Relaxed structures: GaCl

Shear strain was applied to GaCl between [100] and [010]. The strain is the decrease of the right angle between them, in hundredths of a radian. Only the atoms relaxed in the strained cells.

GaCl (C2/m), relaxed in HSE06+D3 (VASP):
{"group": "C2/m", "cell": {"a": 8.689, "b": 4.628, "c": 6.289, "beta": 114.78}, "sites": [["Cl", "4i", 0.089, 0, 0.2931], ["Ga", "4i", 0.199, 0, 0.9997]]}

GaCl (C2/m), relaxed in optPBE-vdW (VASP):
{"group": "C2/m", "cell": {"a": 8.818, "b": 4.726, "c": 6.156, "beta": 116.0}, "sites": [["Cl", "4i", 0.0939, 0, 0.3067], ["Ga", "4i", 0.2011, 0, 0.999]]}

GaCl (C2/m), +1.2% shear strain between [100] and [010], relaxed in HSE06+D3 (VASP):
{"group": "P-1", "cell": {"a": 4.627, "b": 4.898, "c": 6.287, "alpha": 111.69, "beta": 90.29, "gamma": 117.5}, "sites": [["Cl", "2i", 0.0899, 0.1781, 0.2932], ["Ga", "2i", 0.1998, 0.398, 0.9997]]}

GaCl (C2/m), +1.2% shear strain between [100] and [010], relaxed in rVV10 (our DFT code) (doubtful: it relaxed to a cell whose proportions differ from the given one's by over 8%):
{"group": "P-1", "cell": {"a": 4.737, "b": 5.066, "c": 5.814, "alpha": 114.67, "beta": 90.32, "gamma": 117.18}, "sites": [["Cl", "2i", 0.1019, 0.1989, 0.3257], ["Ga", "2i", 0.2012, 0.4009, 0.9961]]}

GaCl (C2/m), +1.2% shear strain between [100] and [010], relaxed in r2SCAN+D3(BJ) (our DFT code):
{"group": "P-1", "cell": {"a": 4.6, "b": 4.903, "c": 5.997, "alpha": 112.75, "beta": 90.3, "gamma": 117.29}, "sites": [["Cl", "2i", 0.0946, 0.1861, 0.3076], ["Ga", "2i", 0.2001, 0.3988, 0.9987]]}

GaCl (C2/m), +1.2% shear strain between [100] and [010], relaxed in optPBE-vdW (VASP):
{"group": "P-1", "cell": {"a": 4.726, "b": 4.977, "c": 6.158, "alpha": 112.69, "beta": 90.3, "gamma": 117.65}, "sites": [["Cl", "2i", 0.0955, 0.1878, 0.3067], ["Ga", "2i", 0.2018, 0.4022, 0.9991]]}

GaCl (C2/m), +2.4% shear strain between [100] and [010], relaxed in HSE06+D3 (VASP):
{"group": "P-1", "cell": {"a": 4.627, "b": 4.874, "c": 6.287, "alpha": 111.66, "beta": 90.58, "gamma": 116.96}, "sites": [["Cl", "2i", 0.0907, 0.1781, 0.2932], ["Ga", "2i", 0.2005, 0.398, 0.9997]]}

GaCl (C2/m), +2.4% shear strain between [100] and [010], relaxed in rVV10 (our DFT code) (doubtful: it relaxed to a cell whose proportions differ from the given one's by over 8%):
{"group": "P-1", "cell": {"a": 4.737, "b": 5.041, "c": 5.814, "alpha": 114.63, "beta": 90.65, "gamma": 116.64}, "sites": [["Cl", "2i", 0.1044, 0.1989, 0.3257], ["Ga", "2i", 0.2019, 0.4009, 0.9961]]}

GaCl (C2/m), +2.4% shear strain between [100] and [010], relaxed in r2SCAN+D3(BJ) (our DFT code):
{"group": "P-1", "cell": {"a": 4.6, "b": 4.878, "c": 5.997, "alpha": 112.71, "beta": 90.61, "gamma": 116.75}, "sites": [["Cl", "2i", 0.0962, 0.1861, 0.3076], ["Ga", "2i", 0.2009, 0.3988, 0.9987]]}

GaCl (C2/m), +2.4% shear strain between [100] and [010], relaxed in optPBE-vdW (VASP):
{"group": "P-1", "cell": {"a": 4.726, "b": 4.952, "c": 6.158, "alpha": 112.66, "beta": 90.6, "gamma": 117.12}, "sites": [["Cl", "2i", 0.0971, 0.1879, 0.3067], ["Ga", "2i", 0.2025, 0.4022, 0.9991]]}

GaCl (C2/m), +3.6% shear strain between [100] and [010], relaxed in HSE06+D3 (VASP):
{"group": "P-1", "cell": {"a": 4.628, "b": 4.849, "c": 6.287, "alpha": 111.63, "beta": 90.87, "gamma": 116.42}, "sites": [["Cl", "2i", 0.0915, 0.1781, 0.2932], ["Ga", "2i", 0.2013, 0.398, 0.9997]]}

GaCl (C2/m), +3.6% shear strain between [100] and [010], relaxed in rVV10 (our DFT code) (doubtful: it relaxed to a cell whose proportions differ from the given one's by over 8%):
{"group": "P-1", "cell": {"a": 4.737, "b": 5.016, "c": 5.814, "alpha": 114.6, "beta": 90.97, "gamma": 116.1}, "sites": [["Cl", "2i", 0.1068, 0.1989, 0.3257], ["Ga", "2i", 0.2026, 0.4008, 0.9962]]}

GaCl (C2/m), +3.6% shear strain between [100] and [010], relaxed in r2SCAN+D3(BJ) (our DFT code):
{"group": "P-1", "cell": {"a": 4.601, "b": 4.854, "c": 5.997, "alpha": 112.68, "beta": 90.91, "gamma": 116.21}, "sites": [["Cl", "2i", 0.0978, 0.1861, 0.3077], ["Ga", "2i", 0.2016, 0.3987, 0.9988]]}

GaCl (C2/m), +3.6% shear strain between [100] and [010], relaxed in optPBE-vdW (VASP):
{"group": "P-1", "cell": {"a": 4.727, "b": 4.927, "c": 6.158, "alpha": 112.63, "beta": 90.9, "gamma": 116.58}, "sites": [["Cl", "2i", 0.0987, 0.1879, 0.3067], ["Ga", "2i", 0.2032, 0.4022, 0.9991]]}
